Relaxed structures: TaSn3S2Se6

Hydrostatic pressure was applied to TaSn3S2Se6. The atoms and the lattice relaxed at each pressure.

TaSn3S2Se6 (P3m1), relaxed in rev-vdW-DF2 (VASP):
{"group": "P3m1", "cell": {"a": 3.727, "c": 24.399}, "sites": [["S", "1b", "1/3", "2/3", 0.3093], ["S", "1b", "1/3", "2/3", 0.8146], ["Se", "1b", "1/3", "2/3", 0.0697], ["Se", "1b", "1/3", "2/3", 0.5625], ["Se", "1c", "2/3", "1/3", 0.1895], ["Se", "1c", "2/3", "1/3", 0.4278], ["Se", "1c", "2/3", "1/3", 0.6867], ["Se", "1c", "2/3", "1/3", 0.9349], ["Sn", "1a", 0, 0, 0.0021], ["Sn", "1a", 0, 0, 0.4951], ["Sn", "1a", 0, 0, 0.7538], ["Ta", "1a", 0, 0, 0.254]]}

TaSn3S2Se6 (P3m1), at 1.5 GPa, relaxed in r2SCAN+D3(BJ) (VASP):
{"group": "P3m1", "cell": {"a": 3.685, "c": 23.894}, "sites": [["S", "1b", "1/3", "2/3", 0.3106], ["S", "1b", "1/3", "2/3", 0.8147], ["Se", "1b", "1/3", "2/3", 0.0692], ["Se", "1b", "1/3", "2/3", 0.5629], ["Se", "1c", "2/3", "1/3", 0.1889], ["Se", "1c", "2/3", "1/3", 0.428], ["Se", "1c", "2/3", "1/3", 0.6865], ["Se", "1c", "2/3", "1/3", 0.9343], ["Sn", "1a", 0, 0, 0.0016], ["Sn", "1a", 0, 0, 0.4953], ["Sn", "1a", 0, 0, 0.7537], ["Ta", "1a", 0, 0, 0.2541]]}

TaSn3S2Se6 (P3m1), at 1.5 GPa, relaxed in rev-vdW-DF2 (VASP):
{"group": "P3m1", "cell": {"a": 3.703, "c": 23.676}, "sites": [["S", "1b", "1/3", "2/3", 0.3113], ["S", "1b", "1/3", "2/3", 0.8166], ["Se", "1b", "1/3", "2/3", 0.0711], ["Se", "1b", "1/3", "2/3", 0.5651], ["Se", "1c", "2/3", "1/3", 0.1875], ["Se", "1c", "2/3", "1/3", 0.4263], ["Se", "1c", "2/3", "1/3", 0.6847], ["Se", "1c", "2/3", "1/3", 0.9323], ["Sn", "1a", 0, 0, 0.0015], ["Sn", "1a", 0, 0, 0.4956], ["Sn", "1a", 0, 0, 0.7539], ["Ta", "1a", 0, 0, 0.2541]]}

TaSn3S2Se6 (P3m1), at 3 GPa, relaxed in r2SCAN+D3(BJ) (VASP):
{"group": "P3m1", "cell": {"a": 3.665, "c": 23.41}, "sites": [["S", "1b", "1/3", "2/3", 0.3119], ["S", "1b", "1/3", "2/3", 0.816], ["Se", "1b", "1/3", "2/3", 0.0703], ["Se", "1b", "1/3", "2/3", 0.5646], ["Se", "1c", "2/3", "1/3", 0.1875], ["Se", "1c", "2/3", "1/3", 0.4269], ["Se", "1c", "2/3", "1/3", 0.6852], ["Se", "1c", "2/3", "1/3", 0.9326], ["Sn", "1a", 0, 0, 0.0013], ["Sn", "1a", 0, 0, 0.4956], ["Sn", "1a", 0, 0, 0.7538], ["Ta", "1a", 0, 0, 0.2542]]}

TaSn3S2Se6 (P3m1), at 3 GPa, relaxed in rev-vdW-DF2 (VASP):
{"group": "P3m1", "cell": {"a": 3.682, "c": 23.21}, "sites": [["S", "1b", "1/3", "2/3", 0.3127], ["S", "1b", "1/3", "2/3", 0.818], ["Se", "1b", "1/3", "2/3", 0.0721], ["Se", "1b", "1/3", "2/3", 0.5668], ["Se", "1c", "2/3", "1/3", 0.1861], ["Se", "1c", "2/3", "1/3", 0.4252], ["Se", "1c", "2/3", "1/3", 0.6835], ["Se", "1c", "2/3", "1/3", 0.9305], ["Sn", "1a", 0, 0, 0.0011], ["Sn", "1a", 0, 0, 0.4958], ["Sn", "1a", 0, 0, 0.754], ["Ta", "1a", 0, 0, 0.2541]]}

TaSn3S2Se6 (P3m1), at 4.5 GPa, relaxed in r2SCAN+D3(BJ) (VASP):
{"group": "P3m1", "cell": {"a": 3.646, "c": 23.052}, "sites": [["S", "1b", "1/3", "2/3", 0.313], ["S", "1b", "1/3", "2/3", 0.8171], ["Se", "1b", "1/3", "2/3", 0.0712], ["Se", "1b", "1/3", "2/3", 0.5658], ["Se", "1c", "2/3", "1/3", 0.1865], ["Se", "1c", "2/3", "1/3", 0.426], ["Se", "1c", "2/3", "1/3", 0.6842], ["Se", "1c", "2/3", "1/3", 0.9314], ["Sn", "1a", 0, 0, 0.0011], ["Sn", "1a", 0, 0, 0.4957], ["Sn", "1a", 0, 0, 0.7539], ["Ta", "1a", 0, 0, 0.2542]]}

TaSn3S2Se6 (P3m1), at 4.5 GPa, relaxed in rev-vdW-DF2 (VASP):
{"group": "P3m1", "cell": {"a": 3.661, "c": 22.871}, "sites": [["S", "1b", "1/3", "2/3", 0.3139], ["S", "1b", "1/3", "2/3", 0.819], ["Se", "1b", "1/3", "2/3", 0.0729], ["Se", "1b", "1/3", "2/3", 0.568], ["Se", "1c", "2/3", "1/3", 0.1851], ["Se", "1c", "2/3", "1/3", 0.4244], ["Se", "1c", "2/3", "1/3", 0.6824], ["Se", "1c", "2/3", "1/3", 0.9293], ["Sn", "1a", 0, 0, 0.0009], ["Sn", "1a", 0, 0, 0.496], ["Sn", "1a", 0, 0, 0.754], ["Ta", "1a", 0, 0, 0.2542]]}
